Sb3TeS (P2/c)

Sb3TeS was modelled from Sb3Te2 (R-3m) by making a 2 + 2 superlattice of Te and S (11-20) planes.

We optimised the atoms and lattice with plane-wave r2SCAN in VASP, keeping the symmetry. For comparison we relaxed it with PBEsol (VASP) and the machine-learned potential PET-OMat-S.

Computing times, on virtual CPUs of a shared Intel Xeon server
Method | k-points | One run
r2SCAN (VASP) | 5×4×3 | 3.9 min on 12 CPUs
PBEsol (VASP) | 5×4×3 | 4.1 min on 2 CPUs
SCAN+rVV10 (VASP) | 5×4×3 | 7.8 min on 4 CPUs
SCAN (VASP) | 5×4×3 | 5.6 min on 4 CPUs
PET-OMat-S | n/a | under 1 s on 1 CPU
One run is the wall time to compute the 20-atom cell from scratch, at fixed geometry with those k-points, plus any analysis of its bands, orbitals and charges, which differs between methods.

The formation energy's elemental references include the S8 molecule. The density of states is a broadened average over interpolated bands, and can be 20% or more from the value at the Fermi level itself.

data_Sb3TeS
_symmetry_space_group_name_H-M 'P2/c'
_symmetry_Int_Tables_number 13
_cell_length_a 10.446
_cell_length_b 8.359
_cell_length_c 7.159
_cell_angle_alpha 90
_cell_angle_beta 105.99
_cell_angle_gamma 90
loop_
_atom_site_label
_atom_site_fract_x
_atom_site_fract_y
_atom_site_fract_z
Sb1 0 0.389 0.25
Sb2 0 0.1598 0.75
Sb3 0.416 0.3765 0.0571
Sb4 0.4224 0.1304 0.5437
S1 0.1417 0.6234 0.1425
Te1 0.1902 0.1278 0.1549

Property | Method and value
Formation energy (eV/atom) | r2SCAN gives −0.072, PBEsol gives −0.072, PET-OMat-S gives −0.065
Volume per atom (Å³) | r2SCAN gives 30.05, PBEsol gives 28.29, PET-OMat-S gives 30.02
Density of states within 0.4 eV of E_F (states/eV per atom) | r2SCAN gives 0.39, PBEsol gives 0.43

It has no band gap in r2SCAN, and the states at the Fermi level are mainly Sb p and Te p.

At 0 K, PET-OMat-S finds it unstable, with imaginary vibration at the zone centre (down to 32i cm⁻¹).